Relaxed structures: Ca2Mg3Ga

The amount of Si in Ca2Mg3Ga was varied, by putting it in place of one Ga atom in cells of 48 and 24 atoms. In each cell the atoms and the lattice relaxed.

Ca2Mg3Ga (R-3m), relaxed in PBEsol (our DFT code):
{"group": "R-3m", "cell": {"a": 5.974, "c": 14.662}, "sites": [["Ca", "6c", 0, 0, 0.3726], ["Ga", "3a", 0, 0, 0], ["Mg", "9d", 0, 0.5, 0.5]]}

Ca2Mg3Ga (R-3m), relaxed in OFR2 (VASP):
{"group": "R-3m", "cell": {"a": 5.952, "c": 14.613}, "sites": [["Ca", "6c", 0, 0, 0.3729], ["Ga", "3a", 0, 0, 0], ["Mg", "9d", 0, 0.5, 0.5]]}

Ca2Mg3Ga (R-3m), relaxed in HSE03+SOC (our DFT code):
{"group": "R-3m", "cell": {"a": 6.048, "c": 14.904}, "sites": [["Ca", "6c", 0, 0, 0.3728], ["Ga", "3a", 0, 0, 0], ["Mg", "9d", 0, 0.5, 0.5]]}

Ca2Mg3Ga (R-3m), relaxed in HSE06 (our DFT code):
{"group": "R-3m", "cell": {"a": 6.044, "c": 14.904}, "sites": [["Ca", "6c", 0, 0, 0.3728], ["Ga", "3a", 0, 0, 0], ["Mg", "9d", 0, 0.5, 0.5]]}

Ca2Mg3Ga (R-3m), relaxed in LDA (CP2K):
{"group": "R-3m", "cell": {"a": 5.932, "c": 14.584}, "sites": [["Ca", "6c", 0, 0, 0.3726], ["Ga", "3a", 0, 0, 0], ["Mg", "9d", 0, 0.5, 0.5]]}

Si substituting for Ga in Ca2Mg3Ga (R-3m), 12.5% Si, relaxed in r2SCAN (our DFT code):
{"group": "R-3m", "cell": {"a": 11.999, "c": 29.559}, "sites": [["Ca", "6c", 0, 0, 0.1859], ["Ca", "6c", 0, 0, 0.3137], ["Ca", "18h", 0.0001, 0.5, 0.8136], ["Ca", "18h", 0.0026, 0.5013, 0.6864], ["Ga", "3b", 0, 0, 0.5], ["Ga", "9d", 0, 0.5, 0.5], ["Ga", "9e", 0, 0.5, 0], ["Mg", "18h", 0.0827, 0.1654, 0.9172], ["Mg", "18h", 0.0833, 0.1666, 0.4164], ["Mg", "36i", 0.0004, 0.2506, 0.75], ["Si", "3a", 0, 0, 0]]}

Si substituting for Ga in Ca2Mg3Ga (R-3m), 12.5% Si, relaxed in PBEsol (our DFT code):
{"group": "R-3m", "cell": {"a": 11.927, "c": 29.296}, "sites": [["Ca", "6c", 0, 0, 0.1859], ["Ca", "6c", 0, 0, 0.3139], ["Ca", "18h", 0.0002, 0.5001, 0.8137], ["Ca", "18h", 0.0028, 0.5014, 0.6864], ["Ga", "3b", 0, 0, 0.5], ["Ga", "9d", 0, 0.5, 0.5], ["Ga", "9e", 0, 0.5, 0], ["Mg", "18h", 0.0827, 0.1654, 0.9173], ["Mg", "18h", 0.0833, 0.1666, 0.4166], ["Mg", "36i", 0.0004, 0.2506, 0.75], ["Si", "3a", 0, 0, 0]]}

Si substituting for Ga in Ca2Mg3Ga (R-3m), 12.5% Si, relaxed in HSE06 (our DFT code):
{"group": "R-3m", "cell": {"a": 12.068, "c": 29.749}, "sites": [["Ca", "6c", 0, 0, 0.1859], ["Ca", "6c", 0, 0, 0.3138], ["Ca", "18h", 0.0002, 0.5001, 0.8136], ["Ca", "18h", 0.0028, 0.5014, 0.6865], ["Ga", "3b", 0, 0, 0.5], ["Ga", "9d", 0, 0.5, 0.5], ["Ga", "9e", 0, 0.5, 0], ["Mg", "18h", 0.0825, 0.1651, 0.9175], ["Mg", "18h", 0.0833, 0.1666, 0.4165], ["Mg", "36i", 0.0004, 0.2507, 0.7499], ["Si", "3a", 0, 0, 0]]}

Si substituting for Ga in Ca2Mg3Ga (R-3m), 25% Si, relaxed in r2SCAN (our DFT code):
{"group": "R-3m", "cell": {"a": 11.978, "c": 14.762}, "sites": [["Ca", "6c", 0, 0, 0.3714], ["Ca", "18h", 0.0026, 0.5013, 0.627], ["Ga", "9e", 0, 0.5, 0], ["Mg", "18g", 0, 0.2509, 0.5], ["Mg", "18h", 0.0826, 0.1653, 0.1659], ["Si", "3a", 0, 0, 0]]}

Si substituting for Ga in Ca2Mg3Ga (R-3m), 25% Si, relaxed in PBEsol (our DFT code):
{"group": "R-3m", "cell": {"a": 11.905, "c": 14.63}, "sites": [["Ca", "6c", 0, 0, 0.3713], ["Ca", "18h", 0.0027, 0.5013, 0.6272], ["Ga", "9e", 0, 0.5, 0], ["Mg", "18g", 0, 0.2509, 0.5], ["Mg", "18h", 0.0826, 0.1653, 0.1654], ["Si", "3a", 0, 0, 0]]}

Si substituting for Ga in Ca2Mg3Ga (R-3m), 25% Si, relaxed in OFR2 (VASP):
{"group": "R-3m", "cell": {"a": 11.87, "c": 14.587}, "sites": [["Ca", "6c", 0, 0, 0.3718], ["Ca", "18h", 0.0023, 0.5011, 0.6269], ["Ga", "9e", 0, 0.5, 0], ["Mg", "18g", 0, 0.2507, 0.5], ["Mg", "18h", 0.0828, 0.1656, 0.166], ["Si", "3a", 0, 0, 0]]}

Si substituting for Ga in Ca2Mg3Ga (R-3m), 25% Si, relaxed in HSE03+SOC (our DFT code):
{"group": "R-3m", "cell": {"a": 12.052, "c": 14.843}, "sites": [["Ca", "6c", 0, 0, 0.3712], ["Ca", "18h", 0.0026, 0.5013, 0.6269], ["Ga", "9e", 0, 0.5, 0], ["Mg", "18g", 0, 0.2511, 0.5], ["Mg", "18h", 0.0825, 0.1649, 0.165], ["Si", "3a", 0, 0, 0]]}

Si substituting for Ga in Ca2Mg3Ga (R-3m), 25% Si, relaxed in HSE06 (our DFT code):
{"group": "R-3m", "cell": {"a": 12.046, "c": 14.843}, "sites": [["Ca", "6c", 0, 0, 0.3711], ["Ca", "18h", 0.0026, 0.5013, 0.6269], ["Ga", "9e", 0, 0.5, 0], ["Mg", "18g", 0, 0.2511, 0.5], ["Mg", "18h", 0.0824, 0.1649, 0.1651], ["Si", "3a", 0, 0, 0]]}
